Relaxed structures: Li2Pd4ZnSn

In Li2Pd4ZnSn, one Zn atom in 4 was replaced by Ag or In. All runs used one cell of 32 atoms, in which the atoms and the lattice relaxed.

Li2Pd4ZnSn (R-3m), relaxed in r2SCAN (VASP):
{"group": "R-3m", "cell": {"a": 4.346, "c": 21.318}, "sites": [["Li", "6c", 0, 0, 0.2488], ["Pd", "6c", 0, 0, 0.1271], ["Pd", "6c", 0, 0, 0.3791], ["Sn", "3a", 0, 0, 0], ["Zn", "3b", 0, 0, 0.5]]}

Ag substituting for Zn in Li2Pd4ZnSn (R-3m), 1 in 4, relaxed in r2SCAN (VASP):
{"group": "R-3m", "cell": {"a": 8.744, "c": 21.337}, "sites": [["Ag", "3a", 0, 0, 0], ["Li", "6c", 0, 0, 0.2509], ["Li", "18h", 0.0041, 0.502, 0.7473], ["Pd", "6c", 0, 0, 0.1267], ["Pd", "6c", 0, 0, 0.3734], ["Pd", "18h", 0.0017, 0.5009, 0.1217], ["Pd", "18h", 0.0121, 0.5061, 0.3738], ["Sn", "3b", 0, 0, 0.5], ["Sn", "9d", 0, 0.5, 0.5], ["Zn", "9e", 0, 0.5, 0]]}

Ag substituting for Zn in Li2Pd4ZnSn (R-3m), 1 in 4, relaxed in PBEsol (VASP):
{"group": "R-3m", "cell": {"a": 8.678, "c": 21.198}, "sites": [["Ag", "3a", 0, 0, 0], ["Li", "6c", 0, 0, 0.2513], ["Li", "18h", 0.0045, 0.5022, 0.7476], ["Pd", "6c", 0, 0, 0.1264], ["Pd", "6c", 0, 0, 0.3735], ["Pd", "18h", 0.0015, 0.5007, 0.1217], ["Pd", "18h", 0.011, 0.5055, 0.3737], ["Sn", "3b", 0, 0, 0.5], ["Sn", "9d", 0, 0.5, 0.5], ["Zn", "9e", 0, 0.5, 0]]}

In substituting for Zn in Li2Pd4ZnSn (R-3m), 1 in 4, relaxed in r2SCAN (VASP):
{"group": "R-3m", "cell": {"a": 8.745, "c": 21.445}, "sites": [["In", "3a", 0, 0, 0], ["Li", "6c", 0, 0, 0.2506], ["Li", "18h", 0.0003, 0.5002, 0.2503], ["Pd", "6c", 0, 0, 0.1255], ["Pd", "6c", 0, 0, 0.3731], ["Pd", "18h", 0.0004, 0.5002, 0.1212], ["Pd", "18h", 0.0096, 0.5048, 0.3736], ["Sn", "3b", 0, 0, 0.5], ["Sn", "9d", 0, 0.5, 0.5], ["Zn", "9e", 0, 0.5, 0]]}

In substituting for Zn in Li2Pd4ZnSn (R-3m), 1 in 4, relaxed in PBEsol (VASP):
{"group": "R-3m", "cell": {"a": 8.683, "c": 21.305}, "sites": [["In", "3a", 0, 0, 0], ["Li", "6c", 0, 0, 0.2512], ["Li", "18h", 0.001, 0.5005, 0.2512], ["Pd", "6c", 0, 0, 0.1255], ["Pd", "6c", 0, 0, 0.3731], ["Pd", "18h", 0.0003, 0.5001, 0.1214], ["Pd", "18h", 0.0095, 0.5047, 0.3737], ["Sn", "3b", 0, 0, 0.5], ["Sn", "9d", 0, 0.5, 0.5], ["Zn", "9e", 0, 0.5, 0]]}
